Relaxed structures: Ta5V

In Ta5V, a fraction x of the V atoms was replaced by Mo. Every composition used one cell of 12 atoms with 2 of these sites, and the atoms and the lattice relaxed.

Ta5V (P4/mmm), relaxed in SOGGA (VASP):
{"group": "P4/mmm", "cell": {"a": 3.227, "c": 9.731}, "sites": [["Ta", "1a", 0, 0, 0], ["Ta", "2g", 0, 0, 0.3445], ["Ta", "2h", 0.5, 0.5, 0.1716], ["V", "1d", 0.5, 0.5, 0.5]]}

Ta10VMo (I4/mmm), relaxed in PBEsol (our DFT code):
{"group": "I4/mmm", "cell": {"a": 4.582, "c": 19.544}, "sites": [["Mo", "2b", 0, 0, 0.5], ["Ta", "4d", 0, 0.5, 0.25], ["Ta", "4e", 0, 0, 0.1644], ["Ta", "4e", 0, 0, 0.3339], ["Ta", "8g", 0, 0.5, 0.0785], ["V", "2a", 0, 0, 0]]}

Ta10VMo (I4/mmm), relaxed in SOGGA (VASP):
{"group": "I4/mmm", "cell": {"a": 4.575, "c": 19.526}, "sites": [["Mo", "2b", 0, 0, 0.5], ["Ta", "4d", 0, 0.5, 0.25], ["Ta", "4e", 0, 0, 0.1644], ["Ta", "4e", 0, 0, 0.334], ["Ta", "8g", 0, 0.5, 0.0785], ["V", "2a", 0, 0, 0]]}

Ta10VMo (I4/mmm), relaxed in HSE06 (our DFT code):
{"group": "I4/mmm", "cell": {"a": 4.606, "c": 19.759}, "sites": [["Mo", "2b", 0, 0, 0.5], ["Ta", "4d", 0, 0.5, 0.25], ["Ta", "4e", 0, 0, 0.1639], ["Ta", "4e", 0, 0, 0.3339], ["Ta", "8g", 0, 0.5, 0.0769], ["V", "2a", 0, 0, 0]]}

Ta5Mo (P4/mmm), relaxed in SOGGA (VASP):
{"group": "P4/mmm", "cell": {"a": 3.239, "c": 9.809}, "sites": [["Mo", "1d", 0.5, 0.5, 0.5], ["Ta", "1a", 0, 0, 0], ["Ta", "2g", 0, 0, 0.3415], ["Ta", "2h", 0.5, 0.5, 0.168]]}

Ta5Mo (P4/mmm), relaxed in HSE06 (our DFT code):
{"group": "P4/mmm", "cell": {"a": 3.257, "c": 9.942}, "sites": [["Mo", "1d", 0.5, 0.5, 0.5], ["Ta", "1a", 0, 0, 0], ["Ta", "2g", 0, 0, 0.344], ["Ta", "2h", 0.5, 0.5, 0.1677]]}
